Relaxed structures: Ta5NbC6

In Ta5NbC6, a fraction x of the Ta atoms was replaced by Cr. Every composition used one cell of 12 atoms with 5 of these sites, and the atoms and the lattice relaxed.

Ta3Cr2NbC6 (Pmm2), spin-polarized, relaxed in PBEsol (VASP):
{"group": "Pmm2", "cell": {"a": 3.099, "b": 4.365, "c": 9.161}, "sites": [["C", "1b", 0, 0.5, 0.0058], ["C", "1b", 0, 0.5, 0.3261], ["C", "1b", 0, 0.5, 0.6677], ["C", "1c", 0.5, 0, 0.167], ["C", "1c", 0.5, 0, 0.5061], ["C", "1c", 0.5, 0, 0.8274], ["Cr", "1a", 0, 0, 0.6645], ["Cr", "1d", 0.5, 0.5, 0.1675], ["Nb", "1d", 0.5, 0.5, 0.5028], ["Ta", "1a", 0, 0, 0.0028], ["Ta", "1a", 0, 0, 0.3319], ["Ta", "1d", 0.5, 0.5, 0.8306]]}
